Computed properties of LiCu2F4 (Fd-3m)

This crystal was modelled from LiAg2F4 (Fd-3m) by replacing Ag by Cu.

How was it computed?
Structure relaxed by r2SCAN in the program VASP. Relaxed separately: PBEsol (Quantum ESPRESSO) and the machine-learned potential SevenNet-l3i5.

Computing times, on virtual CPUs of a shared Intel Xeon server
Method | k-points | One run
r2SCAN (VASP) | 6×6×6 | not given
PBEsol (Quantum ESPRESSO) | 6×6×6 | 3.1 min on 8 CPUs
SevenNet-l3i5 | n/a | 1.4 s on 1 CPU
One run is the wall time to compute the 14-atom cell from scratch, at fixed geometry with those k-points, plus any analysis of its bands, orbitals and charges, which differs between methods.

A machine-learned potential finds that this structure, once disturbed, distorts and gains at least 33 meV per atom. r2SCAN often misses the gap of magnetic compounds like this one. The density of states is a broadened average over interpolated bands, and can be 20% or more from the value at the Fermi level itself. Bulk LiCu2F4 was computed with parallel spins. At its relaxed geometry under PBEsol, one antiparallel start ends within 15 meV per magnetic atom, so the true order is left open.

Where are the atoms?
The crystal is cubic, Fd-3m (No. 227, origin choice 1), with a = 8.578 Å. Its sites are Li 8b (0, 0, 1/2); F 32e (0.128, 0.128, 0.372); Cu 16c (0.125, 0.125, 0.125).

What does the calculation predict?
Property | Method and value
Formation energy (eV/atom) | r2SCAN gives −1.976, PBEsol gives −1.701, SevenNet-l3i5 gives −1.788
Spin moment per atom (μB) | r2SCAN gives 0.14, PBEsol gives 0.14
Volume per atom (Å³) | r2SCAN gives 11.27, PBEsol gives 11.23, SevenNet-l3i5 gives 11.79
Density of states within 0.4 eV of E_F (states/eV per atom) | r2SCAN gives 0.77, PBEsol gives 0.85

It has no band gap in r2SCAN, and the states at the Fermi level are mainly Cu d.

What is known of its stability?
At 0 K, SevenNet-l3i5 finds it unstable, with imaginary vibration at the zone centre (down to 132i cm⁻¹).